Crystal record: PbGe5 (P21)

PbGe5 was derived from SnGe5 (P21; itself made from Ge by substitution) by replacing Sn by Pb.

Method
VASP relaxed the cell in PBEsol, with PBE PAW potentials (Ge_d, Pb_d), a 500 eV cutoff, Gaussian smearing of 0.02 eV. A copy was also relaxed with the machine-learned potential PET-MAD-S 1.6.

Computing times, on virtual CPUs of a shared server
Method | k-points | One run
PBEsol (VASP) | 4×4×4 | 2.9 min on 4 CPUs
LAK (VASP) | 4×4×4 | 5.8 min on 8 CPUs
PET-MAD-S 1.6 | n/a | under 1 s on 1 CPU
One run is the wall time to compute the 12-atom cell from scratch, at fixed geometry with those k-points, plus any analysis of its bands, orbitals and charges, which differs between methods.

A review of the runs doubts the band gap from LDA (CP2K) and LAK (VASP), as the k-points may have missed a band edge, or a crossing of bands.

Properties
Method | Formation energy (eV/atom) | Volume per atom (Å³) | Bulk modulus (GPa)
PBEsol | 0.179 | 22.62 | n/a
PET-MAD-S 1.6 | 0.252 | 23.41 | 48

It has no band gap in PBEsol. Local-orbital LDA in the program CP2K disagrees on the band gap, giving 0.25 eV.

Stability
At 0 K, PET-MAD-S 1.6 finds no imaginary vibration in a supercell of 48 atoms. In PBEsol it is unstable against its elements.

Structure
The crystal is monoclinic (P21). Its primitive cell in POSCAR format:
PbGe5
1.0
6.0462 0 0.0337
0 6.0743 0
0.0402 0 7.3905
Ge Pb
10 2
Direct
0.8455 0.0916 0.623
0.1545 0.5916 0.377
0.316 0.3664 0.8707
0.684 0.8664 0.1293
0.9074 0.3758 0.8607
0.8807 0.6748 0.625
0.4401 0.1729 0.5918
0.0926 0.8758 0.1393
0.5599 0.6729 0.4082
0.1193 0.1748 0.375
0.6135 0.3185 0.156
0.3865 0.8185 0.844